Relaxed structures: SrH2

In SrH2, every Sr atom was replaced by Ca, Ba or Pb. Each began in the structure of SrH2, and the atoms and the lattice relaxed within its symmetry.

PbH2 (Pnma), unstable to distortion according to a learned potential, relaxed in PBEsol:
{"group": "Pnma", "cell": {"a": 5.224, "b": 4.138, "c": 8.708}, "sites": [["H", "4c", 0.1046, 0.25, 0.8972], ["H", "4c", 0.1193, 0.25, 0.5242], ["Pb", "4c", 0.2308, 0.75, 0.5951]]}

CaH2 (Pnma), held on the lattice of SrH2, relaxed in PBEsol:
{"group": "Pnma", "cell": {"a": 6.241, "b": 3.81, "c": 7.194}, "sites": [["Ca", "4c", 0.2399, 0.75, 0.6036], ["H", "4c", 0.0213, 0.25, 0.833], ["H", "4c", 0.14, 0.25, 0.4252]]}
